Relaxed structures: BaBe3O4

In BaBe3O4, one O atom in 32 (5-fold site) was replaced by N, F or Cl. All runs used one cell of 64 atoms, in which the atoms and the lattice relaxed.

N substituting for O (5-fold site) in BaBe3O4 (P-62c), 1 in 32, spin-polarized, relaxed in PBE:
{"group": "P-6", "cell": {"a": 9.367, "c": 9.306}, "sites": [["Ba", "1a", 0, 0, 0], ["Ba", "1d", "1/3", "2/3", 0.5], ["Ba", "3j", 0.0002, 0.4992, 0], ["Ba", "3k", 0.3345, 0.1671, 0.5], ["Be", "2g", 0, 0, 0.3147], ["Be", "2h", "1/3", "2/3", 0.1793], ["Be", "2i", "2/3", "1/3", 0.25], ["Be", "6l", 0, 0.5, 0.3208], ["Be", "6l", 0.1667, 0.8331, 0.2492], ["Be", "6l", 0.3342, 0.1676, 0.1784], ["N", "1b", 0, 0, 0.5], ["O", "1c", "1/3", "2/3", 0], ["O", "3j", 0.3358, 0.1697, 0], ["O", "3k", 0.4999, 0.0002, 0.5], ["O", "6l", 0.0002, 0.6667, 0.2503], ["O", "6l", 0.0003, 0.1675, 0.2457], ["O", "6l", 0.1668, 0.4999, 0.2502], ["O", "6l", 0.5003, 0.1669, 0.2502]]}

F substituting for O (5-fold site) in BaBe3O4 (P-62c), 1 in 32, spin-polarized, relaxed in PBE:
{"group": "P-6", "cell": {"a": 9.373, "c": 9.307}, "sites": [["Ba", "1b", 0, 0, 0.5], ["Ba", "1c", "1/3", "2/3", 0], ["Ba", "3j", 0.3547, 0.1755, 0], ["Ba", "3k", 0.5008, 0.0021, 0.5], ["Be", "2g", 0, 0, 0.196], ["Be", "2h", "1/3", "2/3", 0.3226], ["Be", "2i", "2/3", "1/3", 0.2347], ["Be", "6l", 0.0025, 0.503, 0.1801], ["Be", "6l", 0.1658, 0.3338, 0.2491], ["Be", "6l", 0.3346, 0.1675, 0.3208], ["F", "1a", 0, 0, 0], ["O", "1d", "1/3", "2/3", 0.5], ["O", "3j", 0.0083, 0.5062, 0], ["O", "3k", 0.3288, 0.1648, 0.5], ["O", "6l", 0.001, 0.835, 0.2473], ["O", "6l", 0.1674, 0.6682, 0.2518], ["O", "6l", 0.3338, 0.0005, 0.2498], ["O", "6l", 0.4985, 0.334, 0.2521]]}

Cl substituting for O (5-fold site) in BaBe3O4 (P-62c), 1 in 32, spin-polarized, relaxed in PBE:
{"group": "P-6", "cell": {"a": 9.386, "c": 9.477}, "sites": [["Ba", "1a", 0, 0, 0], ["Ba", "1d", "1/3", "2/3", 0.5], ["Ba", "3j", 0.4983, 0.0013, 0], ["Ba", "3k", 0.3692, 0.1868, 0.5], ["Be", "2g", 0, 0, 0.2797], ["Be", "2h", "1/3", "2/3", 0.1781], ["Be", "2i", "2/3", "1/3", 0.2608], ["Be", "6l", 0.004, 0.5006, 0.3177], ["Be", "6l", 0.1658, 0.8315, 0.2471], ["Be", "6l", 0.3365, 0.1693, 0.1768], ["Cl", "1b", 0, 0, 0.5], ["O", "1c", "1/3", "2/3", 0], ["O", "3j", 0.3369, 0.1734, 0], ["O", "3k", 0.0094, 0.502, 0.5], ["O", "6l", 0.0015, 0.1673, 0.2371], ["O", "6l", 0.1678, 0.4999, 0.2479], ["O", "6l", 0.3341, 0.3335, 0.2506], ["O", "6l", 0.4989, 0.164, 0.2476]]}
